Relaxed structures: PtPdTe2Se2

One point defect at a time was put into PtPdTe2Se2: Te vacancy (site 4 of 4); Pd interstitial. The perfect cell has 36 atoms. Its lattice was held, and the atoms relaxed.

A neutral Te vacancy (site 4 of 4) in PtPdTe2Se2 (P3m1), 36-atom cell, relaxed in PBEsol (VASP):
{"group": "P31m", "cell": {"a": 6.771, "c": 19.623}, "sites": [["Pd", "3c", 0, 0.3249, 0.0059], ["Pd", "3c", 0, 0.3333, 0.2513], ["Pt", "3c", 0, 0.3343, 0.4998], ["Pt", "3c", 0, 0.3352, 0.7533], ["Se", "3c", 0, 0.6643, 0.8174], ["Se", "3c", 0, 0.6666, 0.5626], ["Se", "3c", 0, 0.6721, 0.3131], ["Se", "3c", 0, 0.6877, 0.0674], ["Te", "1a", 0, 0, 0.1726], ["Te", "1a", 0, 0, 0.4285], ["Te", "1a", 0, 0, 0.6853], ["Te", "2b", "1/3", "2/3", 0.1817], ["Te", "2b", "1/3", "2/3", 0.4291], ["Te", "2b", "1/3", "2/3", 0.6833], ["Te", "2b", "1/3", "2/3", 0.9392]]}

A neutral Pd interstitial in PtPdTe2Se2 (P3m1), 36-atom cell, relaxed in PBEsol (VASP):
{"group": "P31m", "cell": {"a": 6.771, "c": 19.623}, "sites": [["Pd", "1a", 0, 0, 0.1225], ["Pd", "1a", 0, 0, 0.2613], ["Pd", "1a", 0, 0, 0.9862], ["Pd", "2b", "1/3", "2/3", 0.2602], ["Pd", "2b", "1/3", "2/3", 0.9922], ["Pt", "1a", 0, 0, 0.5012], ["Pt", "1a", 0, 0, 0.7457], ["Pt", "2b", "1/3", "2/3", 0.5013], ["Pt", "2b", "1/3", "2/3", 0.7455], ["Se", "3c", 0, 0.3332, 0.5631], ["Se", "3c", 0, 0.3333, 0.3215], ["Se", "3c", 0, 0.3334, 0.8085], ["Se", "3c", 0, 0.3388, 0.055], ["Te", "3c", 0, 0.6523, 0.1868], ["Te", "3c", 0, 0.6627, 0.9212], ["Te", "3c", 0, 0.6667, 0.4307], ["Te", "3c", 0, 0.6671, 0.6762]]}
